Computed properties of WPtNi2 (I-4m2)

This crystal was derived from WRuNi2 (I-4m2) by replacing Ru by Pt.

We optimised the atoms and lattice with plane-wave r2SCAN in our DFT code, keeping the symmetry. For comparison we relaxed it with PBEsol (our DFT code).

Computing times, on virtual CPUs of a shared AMD EPYC server
Method | k-points | One run
r2SCAN (our DFT code) | 13×13×13 | 85 s on 1 CPU
PBEsol (our DFT code) | 13×13×13 | 56 s on 1 CPU
r2SCAN+rVV10 (our DFT code) | 13×13×13 | 45 s on 1 CPU
HISS (our DFT code) | 11×11×11 | 92 s on 8 CPUs
HSE06 (our DFT code) | 11×11×11 | 99 s on 8 CPUs
RPA@r2SCAN (VASP) | n/a | not given
One run is the wall time to compute the 4-atom cell from scratch, at fixed geometry with those k-points, plus any analysis of its bands, orbitals and charges, which differs between methods. The RPA's time for a cell covers about twenty starts of its program, on the primitive cell and several k-meshes, which count as one run.

The properties listed below are for a state with no moment on Ni. The plasma energy is the unscreened one, from the bands' slopes on the Fermi surface, which was sampled on a fine grid of its own, and not on the k-mesh. It is not the plasmon's energy, which is shifted by transitions between bands. Among metals that have been measured, Drude fits to optical data mostly come within 10% of such values for simple and noble metals. They are up to about 40% lower for transition metals and their compounds, and lower still for strongly correlated ones. The mean over directions is a root mean square, and can be far from the value in any one direction: here the values in the basal plane and along c differ by a factor of up to 2.0. Spin-orbit coupling can matter with Pt and W: in tests on metals with 5d elements, it lowered the plasma energy by 5% typically and 17% at most. The resistivity is only the part that phonons cause in a perfect, ordered crystal, by the Boltzmann equation with harmonic phonons and no thermal expansion. In tests, half of 74 compounds measured 1.1 to 2 times r2SCAN's value, or 1.2 to 2.1 times PBEsol's, in part from their defects. A quarter measured more, carbides often several times as much, and a few about a third less than was computed. Spin-orbit coupling is left out, and can matter with Pt or W: in tests with Ta, W, Re, Ir and Pt, leaving it out put the resistivity 4 to 36% low. The mean over directions is the inverse of the mean conductivity, and is near a polycrystal's value.

The crystal is tetragonal (I-4m2). Its primitive cell in extended XYZ format, in Å:
4
Lattice="-1.8261 1.8261 3.8536 1.8261 -1.8261 3.8536 1.8261 1.8261 -3.8536" pbc="T T T"
Ni 0 0 3.854
Ni 1.826 0 1.927
Pt 0 1.826 1.927
W 0 0 0

Method | Formation energy (eV/atom) | Volume per atom (Å³) | Resistivity from phonons at 300 K (mean over directions), in μΩ cm | Drude plasma energy (mean over directions), in eV
r2SCAN | −0.167 | 12.85 | 24.7 | 4.05
PBEsol | −0.219 | 12.72 | 25.0 | 3.94

It has no band gap in r2SCAN, and the states at the Fermi level are mainly W d and Ni d. It has none in HISS or HSE06 either.

At 0 K, r2SCAN finds no imaginary vibration in a supercell of 500 atoms. The RPA's numerical error is about 5 meV per atom in a crystal with a clear gap and 15 in one without, or at times three times that, so it doesn't resolve smaller differences. Its formation energies count from magnetic elements whose own energies can be 0.1 to 0.2 eV per atom off. In RPA@r2SCAN (VASP), at the r2SCAN geometry, this crystal's formation energy from the elements is −0.160 eV/atom.